Monoclinic NiFe5 from first principles

This crystal was built from NiCu5 (P2/m) by replacing Cu by Fe.

How was it computed?
We optimised the atoms and lattice with plane-wave r2SCAN in our DFT code, keeping the symmetry. We then ran PBEsol+SOC (VASP) on the result. For comparison we relaxed it with the hybrid HSE06 (our DFT code).

Computing times, on virtual CPUs of a shared Intel Xeon server
Method | k-points | One run
r2SCAN (our DFT code) | 9×16×7 | 3.4 min on 2 CPUs
PBEsol+SOC (VASP) | 9×16×7 | not given
HSE06 (our DFT code) | 7×13×6 | 2 min on 12 CPUs
HISS (our DFT code) | 7×13×6 | 2.8 min on 12 CPUs
PBEsol+DMFT (w2dynamics) | 14×8×6 | not given
One run is the wall time to compute the 6-atom cell from scratch, at fixed geometry with those k-points, plus any analysis of its bands, orbitals and charges, which differs between methods. DMFT's k-points and times are for primitive cells, which can have fewer atoms, and one run covers its bands and all the iterations of its loop.

r2SCAN tends to overstate a metal's moments. HSE06 tends to make a metal's bands too wide and its moments too large, so a GGA is often nearer to measurement. The density of states is a broadened average over interpolated bands, and can be 20% or more from the value at the Fermi level itself. Bulk NiFe5 was computed with parallel spins. At its relaxed geometry under PBEsol, the lower of two antiparallel starts ends within 15 meV per magnetic atom, so the true order is left open. That test may not hold for r2SCAN, which finds much larger moments.

Where are the atoms?
The crystal is monoclinic, P2/m (No. 10), with a = 4.625 Å, b = 2.480 Å, c = 6.196 Å, β = 95.5°. Its sites are Ni 1a (0, 0, 0); Fe 1e (1/2, 1/2, 0), 2m (0.336, 0, 0.334), 2n (0.163, 1/2, 0.671).

What does the calculation predict?
Method | Formation energy (eV/atom) | Spin moment per atom (μB) | Volume per atom (Å³) | Density of states at E_F (states/eV per atom)
r2SCAN | 0.040 | 2.43 | 11.79 | 0.62
HSE06 | −0.035 | 2.63 | 12.41 | 0.38
PBEsol+SOC | n/a | 2.21 | n/a | 1.02

It has no band gap in r2SCAN, and the states at the Fermi level are mainly Fe d. It has none in HSE06 or HISS either. Dynamical mean-field theory (PBEsol+DMFT in w2dynamics; U = 6.6 eV and J = 0.82 eV on Fe d; U = 8.5 eV and J = 0.93 eV on Ni d) describes the paramagnet at 600 K. Such results depend on U and J. The paramagnet is a bad metal, in which d electrons of Fe scatter too strongly to form quasiparticles, so it has no mass enhancement. It has unscreened d moments of up to 1.9 μB.

What is known of its stability?
At 0 K, r2SCAN finds no imaginary vibration at the zone centre, though the machine-learned potential PET-OMat-S finds it unstable, with imaginary vibration at the zone centre (down to 50i cm⁻¹). In r2SCAN it is unstable against its elements.